Relaxed structures: Ta2NbWRu2

In Ta2NbWRu2, every Ru atom was replaced by Cu, Mo or Ag. Each began in the structure of Ta2NbWRu2, and the atoms and the lattice relaxed within its symmetry.

Ta2NbWRu2 (Cmmm), relaxed in optPBE-vdW (VASP):
{"group": "Cmmm", "cell": {"a": 4.493, "b": 13.645, "c": 3.213}, "sites": [["Nb", "2c", 0, 0.5, 0.5], ["Ru", "4i", 0, 0.3295, 0], ["Ta", "4j", 0, 0.1649, 0.5], ["W", "2a", 0, 0, 0]]}

Ta2NbWRu2 (Cmmm), relaxed in HSE12s (our DFT code):
{"group": "Cmmm", "cell": {"a": 4.45, "b": 13.522, "c": 3.167}, "sites": [["Nb", "2c", 0, 0.5, 0.5], ["Ru", "4i", 0, 0.3297, 0], ["Ta", "4j", 0, 0.1646, 0.5], ["W", "2a", 0, 0, 0]]}

Ta2NbWRu2 (Cmmm), relaxed in HSE06 (our DFT code):
{"group": "Cmmm", "cell": {"a": 4.453, "b": 13.548, "c": 3.171}, "sites": [["Nb", "2c", 0, 0.5, 0.5], ["Ru", "4i", 0, 0.3296, 0], ["Ta", "4j", 0, 0.1644, 0.5], ["W", "2a", 0, 0, 0]]}

Ta2NbWCu2 (Cmmm), relaxed in PBEsol (our DFT code):
{"group": "Cmmm", "cell": {"a": 4.364, "b": 13.003, "c": 3.248}, "sites": [["Cu", "4i", 0, 0.3353, 0], ["Nb", "2c", 0, 0.5, 0.5], ["Ta", "4j", 0, 0.1687, 0.5], ["W", "2a", 0, 0, 0]]}

Ta2NbWCu2 (Cmmm), relaxed in optPBE-vdW (VASP):
{"group": "Cmmm", "cell": {"a": 4.443, "b": 13.211, "c": 3.28}, "sites": [["Cu", "4i", 0, 0.3342, 0], ["Nb", "2c", 0, 0.5, 0.5], ["Ta", "4j", 0, 0.1677, 0.5], ["W", "2a", 0, 0, 0]]}

Ta2NbWCu2 (Cmmm), relaxed in r2SCAN+SOC (our DFT code):
{"group": "Cmmm", "cell": {"a": 4.407, "b": 13.109, "c": 3.246}, "sites": [["Cu", "4i", 0, 0.3342, 0], ["Nb", "2c", 0, 0.5, 0.5], ["Ta", "4j", 0, 0.1682, 0.5], ["W", "2a", 0, 0, 0]]}

Ta2NbWCu2 (Cmmm), relaxed in HSE12s (our DFT code):
{"group": "Cmmm", "cell": {"a": 4.429, "b": 13.139, "c": 3.242}, "sites": [["Cu", "4i", 0, 0.3329, 0], ["Nb", "2c", 0, 0.5, 0.5], ["Ta", "4j", 0, 0.1658, 0.5], ["W", "2a", 0, 0, 0]]}

Ta2NbWCu2 (Cmmm), relaxed in HSE06 (our DFT code):
{"group": "Cmmm", "cell": {"a": 4.425, "b": 13.133, "c": 3.245}, "sites": [["Cu", "4i", 0, 0.3334, 0], ["Nb", "2c", 0, 0.5, 0.5], ["Ta", "4j", 0, 0.1663, 0.5], ["W", "2a", 0, 0, 0]]}

Ta2NbWMo2 (Cmmm), relaxed in PBEsol (our DFT code):
{"group": "Cmmm", "cell": {"a": 4.525, "b": 13.573, "c": 3.199}, "sites": [["Mo", "4i", 0, 0.3341, 0], ["Nb", "2c", 0, 0.5, 0.5], ["Ta", "4j", 0, 0.1678, 0.5], ["W", "2a", 0, 0, 0]]}

Ta2NbWMo2 (Cmmm), relaxed in optPBE-vdW (VASP):
{"group": "Cmmm", "cell": {"a": 4.582, "b": 13.749, "c": 3.24}, "sites": [["Mo", "4i", 0, 0.3341, 0], ["Nb", "2c", 0, 0.5, 0.5], ["Ta", "4j", 0, 0.1678, 0.5], ["W", "2a", 0, 0, 0]]}

Ta2NbWMo2 (Cmmm), relaxed in r2SCAN+SOC (our DFT code):
{"group": "Cmmm", "cell": {"a": 4.551, "b": 13.663, "c": 3.219}, "sites": [["Mo", "4i", 0, 0.3343, 0], ["Nb", "2c", 0, 0.5, 0.5], ["Ta", "4j", 0, 0.1681, 0.5], ["W", "2a", 0, 0, 0]]}

Ta2NbWMo2 (Cmmm), relaxed in HSE12s (our DFT code):
{"group": "Cmmm", "cell": {"a": 4.538, "b": 13.611, "c": 3.211}, "sites": [["Mo", "4i", 0, 0.3347, 0], ["Nb", "2c", 0, 0.5, 0.5], ["Ta", "4j", 0, 0.1685, 0.5], ["W", "2a", 0, 0, 0]]}

Ta2NbWMo2 (Cmmm), relaxed in HSE06 (our DFT code):
{"group": "Cmmm", "cell": {"a": 4.545, "b": 13.618, "c": 3.213}, "sites": [["Mo", "4i", 0, 0.3346, 0], ["Nb", "2c", 0, 0.5, 0.5], ["Ta", "4j", 0, 0.1684, 0.5], ["W", "2a", 0, 0, 0]]}

Ta2NbWAg2 (Cmmm), relaxed in PBEsol (our DFT code):
{"group": "Cmmm", "cell": {"a": 4.61, "b": 13.855, "c": 3.225}, "sites": [["Ag", "4i", 0, 0.3208, 0], ["Nb", "2c", 0, 0.5, 0.5], ["Ta", "4j", 0, 0.1508, 0.5], ["W", "2a", 0, 0, 0]]}

Ta2NbWAg2 (Cmmm), relaxed in optPBE-vdW (VASP):
{"group": "Cmmm", "cell": {"a": 4.684, "b": 14.146, "c": 3.256}, "sites": [["Ag", "4i", 0, 0.3197, 0], ["Nb", "2c", 0, 0.5, 0.5], ["Ta", "4j", 0, 0.1492, 0.5], ["W", "2a", 0, 0, 0]]}

Ta2NbWAg2 (Cmmm), relaxed in r2SCAN+SOC (our DFT code):
{"group": "Cmmm", "cell": {"a": 4.65, "b": 14.003, "c": 3.231}, "sites": [["Ag", "4i", 0, 0.3195, 0], ["Nb", "2c", 0, 0.5, 0.5], ["Ta", "4j", 0, 0.15, 0.5], ["W", "2a", 0, 0, 0]]}

Ta2NbWAg2 (Cmmm), relaxed in HSE12s (our DFT code):
{"group": "Cmmm", "cell": {"a": 4.678, "b": 14.107, "c": 3.202}, "sites": [["Ag", "4i", 0, 0.3184, 0], ["Nb", "2c", 0, 0.5, 0.5], ["Ta", "4j", 0, 0.1478, 0.5], ["W", "2a", 0, 0, 0]]}

Ta2NbWAg2 (Cmmm), relaxed in HSE06 (our DFT code):
{"group": "Cmmm", "cell": {"a": 4.678, "b": 14.104, "c": 3.202}, "sites": [["Ag", "4i", 0, 0.3183, 0], ["Nb", "2c", 0, 0.5, 0.5], ["Ta", "4j", 0, 0.1481, 0.5], ["W", "2a", 0, 0, 0]]}

Ta2NbWCu2 (Cmmm), held on the lattice of Ta2NbWRu2, relaxed in r2SCAN (our DFT code):
{"group": "Cmmm", "cell": {"a": 4.467, "b": 13.552, "c": 3.185}, "sites": [["Cu", "4i", 0, 0.3337, 0], ["Nb", "2c", 0, 0.5, 0.5], ["Ta", "4j", 0, 0.1666, 0.5], ["W", "2a", 0, 0, 0]]}

Ta2NbWCu2 (Cmmm), held on the lattice of Ta2NbWRu2, relaxed in PBEsol (our DFT code):
{"group": "Cmmm", "cell": {"a": 4.44, "b": 13.469, "c": 3.17}, "sites": [["Cu", "4i", 0, 0.3348, 0], ["Nb", "2c", 0, 0.5, 0.5], ["Ta", "4j", 0, 0.1671, 0.5], ["W", "2a", 0, 0, 0]]}

Ta2NbWCu2 (Cmmm), held on the lattice of Ta2NbWRu2, relaxed in optPBE-vdW (VASP):
{"group": "Cmmm", "cell": {"a": 4.494, "b": 13.645, "c": 3.212}, "sites": [["Cu", "4i", 0, 0.3331, 0], ["Nb", "2c", 0, 0.5, 0.5], ["Ta", "4j", 0, 0.1659, 0.5], ["W", "2a", 0, 0, 0]]}

Ta2NbWCu2 (Cmmm), held on the lattice of Ta2NbWRu2, relaxed in r2SCAN+SOC (our DFT code):
{"group": "Cmmm", "cell": {"a": 4.466, "b": 13.564, "c": 3.183}, "sites": [["Cu", "4i", 0, 0.3338, 0], ["Nb", "2c", 0, 0.5, 0.5], ["Ta", "4j", 0, 0.1669, 0.5], ["W", "2a", 0, 0, 0]]}

Ta2NbWCu2 (Cmmm), held on the lattice of Ta2NbWRu2, relaxed in HSE12s (our DFT code):
{"group": "Cmmm", "cell": {"a": 4.45, "b": 13.523, "c": 3.167}, "sites": [["Cu", "4i", 0, 0.3326, 0], ["Nb", "2c", 0, 0.5, 0.5], ["Ta", "4j", 0, 0.165, 0.5], ["W", "2a", 0, 0, 0]]}

Ta2NbWCu2 (Cmmm), held on the lattice of Ta2NbWRu2, relaxed in HSE06 (our DFT code):
{"group": "Cmmm", "cell": {"a": 4.454, "b": 13.549, "c": 3.171}, "sites": [["Cu", "4i", 0, 0.333, 0], ["Nb", "2c", 0, 0.5, 0.5], ["Ta", "4j", 0, 0.1654, 0.5], ["W", "2a", 0, 0, 0]]}
